Monoclinic Cs3Ag2AuCl6 from first principles

Cs3Ag2AuCl6 was derived from KAuCl2 (C2/m) by replacing 66.7% of the Au by Ag in an ordered pattern, then replacing K by Cs.

Method
The geometry is from PBEsol (our DFT code, 420 eV cutoff) under symmetry constraints. Values from the hybrid HSE06 (our DFT code) and r2SCAN (our DFT code) follow a separate relaxation.

Computing times, on virtual CPUs of a shared AMD EPYC server
Method | k-points | One run
PBEsol (our DFT code) | 4×4×4 | 2.6 min on 1 CPU
r2SCAN (our DFT code) | 4×4×4 | 1.7 min on 2 CPUs
RS-DDH (VASP) | 2×2×2 | not given
HSE06 (our DFT code) | 2×2×2 | 95 s on 2 CPUs
One run is the wall time to compute the 12-atom cell from scratch, at fixed geometry with those k-points, plus any analysis of its bands, orbitals and charges, which differs between methods. One run of RS-DDH (VASP) leaves out the run for its permittivity. Semilocal runs correct the energies, forces and stresses of HSE06 (our DFT code) for a coarse k-mesh, and a single run's time leaves them out.

The HSE06 k-mesh is coarse, which can put its gap about 0.05 eV off.

Structure
{"space_group": "C2/m (No. 12)", "abc_angstrom": [9.42, 16.241, 8.039], "angles": [90, 112.3, 90], "sites": [["Cl", "8j", 0.3934, 0.1654, 0.1917], ["Cl", "4i", 0.1013, 0, 0.8029], ["Cs", "4g", 0, 0.1689, 0], ["Cs", "2b", 0, 0.5, 0], ["Ag", "4h", 0, 0.3347, 0.5], ["Au", "2c", 0, 0, 0.5]]}

Properties
Property | PBEsol | HSE06 | r2SCAN
Band gap (eV) | 3.56 | 4.82 | 3.92
Formation energy (eV/atom) | −1.168 | −1.319 | −1.337
Volume per atom (Å³) | 47.41 | 50.18 | 49.17
Bulk modulus (GPa) | n/a | 8 | n/a
Harmonic-mean electron mass (m_e) | 0.653 | 0.641 | 0.691

In PBEsol the gap is indirect; the valence edge is mainly Cl p and Au d. The hybrid RS-DDH in the program VASP disagrees on the band gap, giving 7.19 eV. Local-orbital LDA in the program SIESTA disagrees on the volume per atom, giving 43.20 Å³. The machine-learned potential PET-MAD-S 1.6 has no result, as it relaxes the parent to another structure.

Stability
At 0 K, PBEsol finds almost no stiffness against one strain, though HSE06 finds no imaginary vibration at the zone centre.